Relaxed structures: HfPd2In

One point defect at a time was put into HfPd2In: Hf-on-Pd antisite; Hf-on-In antisite. The perfect cell has 32 atoms. Its lattice was held, and the atoms relaxed.

HfPd2In (P4/mmm), relaxed in r2SCAN:
{"group": "P4/mmm", "cell": {"a": 3.366, "c": 6.39}, "sites": [["Hf", "1a", 0, 0, 0], ["In", "1b", 0, 0, 0.5], ["Pd", "2h", 0.5, 0.5, 0.2284]]}

HfPd2In (P4/mmm), relaxed in PBEsol:
{"group": "P4/mmm", "cell": {"a": 3.348, "c": 6.328}, "sites": [["Hf", "1a", 0, 0, 0], ["In", "1b", 0, 0, 0.5], ["Pd", "2h", 0.5, 0.5, 0.2296]]}

HfPd2In (P4/mmm), relaxed in r2SCAN+rVV10:
{"group": "P4/mmm", "cell": {"a": 3.352, "c": 6.352}, "sites": [["Hf", "1a", 0, 0, 0], ["In", "1b", 0, 0, 0.5], ["Pd", "2h", 0.5, 0.5, 0.2299]]}

A neutral Hf-on-Pd antisite in HfPd2In (P4/mmm), 32-atom cell, relaxed in r2SCAN:
{"group": "I4mm", "cell": {"a": 9.52, "c": 12.781}, "sites": [["Hf", "2a", 0, 0, 0.8491], ["Hf", "8d", 0, 0.2485, 0.5011], ["Hf", "8d", 0, 0.2507, 0.0009], ["In", "8d", 0, 0.2459, 0.2522], ["In", "8d", 0, 0.271, 0.7467], ["Pd", "2a", 0, 0, 0.1086], ["Pd", "2a", 0, 0, 0.3937], ["Pd", "2a", 0, 0, 0.626], ["Pd", "4b", 0, 0.5, 0.1143], ["Pd", "4b", 0, 0.5, 0.3896], ["Pd", "8c", 0.2463, 0.2463, 0.8874], ["Pd", "8c", 0.2479, 0.2479, 0.1156]]}

A neutral Hf-on-Pd antisite in HfPd2In (P4/mmm), 32-atom cell, relaxed in PBEsol:
{"group": "I4mm", "cell": {"a": 9.468, "c": 12.655}, "sites": [["Hf", "2a", 0, 0, 0.8524], ["Hf", "8d", 0, 0.2488, 0.501], ["Hf", "8d", 0, 0.2504, 0.0006], ["In", "8d", 0, 0.2465, 0.2521], ["In", "8d", 0, 0.2688, 0.7466], ["Pd", "2a", 0, 0, 0.1109], ["Pd", "2a", 0, 0, 0.3925], ["Pd", "2a", 0, 0, 0.6249], ["Pd", "4b", 0, 0.5, 0.115], ["Pd", "4b", 0, 0.5, 0.3887], ["Pd", "8c", 0.2473, 0.2473, 0.8865], ["Pd", "8c", 0.2477, 0.2477, 0.1162]]}

A neutral Hf-on-In antisite in HfPd2In (P4/mmm), 32-atom cell, relaxed in r2SCAN:
{"group": "I4/mmm", "cell": {"a": 9.52, "c": 12.781}, "sites": [["Hf", "2b", 0, 0, 0.5], ["Hf", "4d", 0, 0.5, 0.25], ["Hf", "4e", 0, 0, 0.2392], ["Hf", "8f", 0.25, 0.25, 0.25], ["In", "2a", 0, 0, 0], ["In", "4c", 0, 0.5, 0], ["In", "8h", 0.2451, 0.2451, 0.5], ["Pd", "16n", 0, 0.2328, 0.3628], ["Pd", "16n", 0, 0.257, 0.1334]]}

A neutral Hf-on-In antisite in HfPd2In (P4/mmm), 32-atom cell, relaxed in PBEsol:
{"group": "I4/mmm", "cell": {"a": 9.468, "c": 12.655}, "sites": [["Hf", "2b", 0, 0, 0.5], ["Hf", "4d", 0, 0.5, 0.25], ["Hf", "4e", 0, 0, 0.2399], ["Hf", "8f", 0.25, 0.25, 0.25], ["In", "2a", 0, 0, 0], ["In", "4c", 0, 0.5, 0], ["In", "8h", 0.2456, 0.2456, 0.5], ["Pd", "16n", 0, 0.2342, 0.3634], ["Pd", "16n", 0, 0.2558, 0.133]]}

A neutral Hf-on-In antisite in HfPd2In (P4/mmm), 32-atom cell, relaxed in r2SCAN+rVV10:
{"group": "I4/mmm", "cell": {"a": 9.481, "c": 12.705}, "sites": [["Hf", "2b", 0, 0, 0.5], ["Hf", "4d", 0, 0.5, 0.25], ["Hf", "4e", 0, 0, 0.2399], ["Hf", "8f", 0.25, 0.25, 0.25], ["In", "2a", 0, 0, 0], ["In", "4c", 0, 0.5, 0], ["In", "8h", 0.2457, 0.2457, 0.5], ["Pd", "16n", 0, 0.234, 0.3637], ["Pd", "16n", 0, 0.2562, 0.133]]}
